Relaxed structures: SnS2

Films of SnS2 with (001) faces were cut to different thicknesses. Each has the bulk's composition, and bare surfaces. The in-plane lattice was held at the bulk's, and all atoms relaxed.

The (001) surface of SnS2 (Fd-3m), 10.3 Å film, relaxed in PBEsol (Quantum ESPRESSO):
24
Lattice="7.3206 0 0 0 7.3206 0 0 0 20.7883" pbc="T T F"
S 1.739 3.66 6.269
S 5.581 3.66 6.269
S 1.711 0 6.515
S 5.609 0 6.515
Sn 0 1.974 6.718
Sn 0 5.347 6.718
Sn 1.846 0 9.098
Sn 5.474 0 9.098
S 3.66 1.806 9.096
S 3.66 5.514 9.096
S 0 1.802 9.209
S 0 5.519 9.209
S 1.858 3.66 11.58
S 5.462 3.66 11.58
S 1.854 0 11.692
S 5.467 0 11.692
Sn 3.66 1.814 11.69
Sn 3.66 5.507 11.69
Sn 1.686 3.66 14.07
Sn 5.634 3.66 14.07
S 3.66 1.949 14.273
S 3.66 5.372 14.273
S 0 1.921 14.519
S 0 5.4 14.519
